Computed properties of In2B2N3Sb (Imm2)

In2B2N3Sb was built from Al2B2N3As (Imm2; itself made from BN by substitution) by replacing Al by In, then replacing As by Sb.

Method
r2SCAN: meta-GGA DFT (VASP), gave the structure
PBEsol: plane-wave DFT (VASP), relaxed for itself
PET-OMat-S: machine-learned potential, relaxed for itself

Computing times, on virtual CPUs of a shared Intel Xeon server
Method | k-points | One run
r2SCAN (VASP) | 12×12×12 | not given
r2SCAN (GPAW) | 12×12×12 | 87 min on 8 CPUs
PBEsol (VASP) | 12×12×12 | not given
MS2 (VASP) | 12×12×12 | not given
HSE06 (VASP) | 7×7×7 | not given
PET-OMat-S | n/a | under 1 s on 1 CPU
One run is the wall time to compute the 8-atom cell from scratch, at fixed geometry with those k-points, plus any analysis of its bands, orbitals and charges, which differs between methods.

The cell's proportions changed by 40% as it relaxed. A machine-learned potential finds that this structure, once disturbed, distorts and gains at least 73 meV per atom. The density of states is a broadened average over interpolated bands, and can be 20% or more from the value at the Fermi level itself.

Structure
The crystal is orthorhombic, Imm2 (No. 44), with a = 3.660 Å, b = 9.058 Å, c = 8.985 Å. Its sites are B 2b (0, 1/2, 0.179), 2a (0, 0, 0.101); N 2a (0, 0, 0.952), 4d (0, 0.352, 0.188); In 4d (0, 0.195, 0.816); Sb 2b (1/2, 0, 0.260).

Properties
Property | r2SCAN | PBEsol | PET-OMat-S
Formation energy (eV/atom) | 0.029 | 0.138 | 0.108
Volume per atom (Å³) | 18.62 | 18.27 | 19.27
Density of states at E_F (states/eV per atom) | 0.16 | 0.18 | n/a

It has no band gap in r2SCAN.

Stability
At 0 K, PET-OMat-S finds almost no stiffness against one strain. In r2SCAN it is unstable against its elements.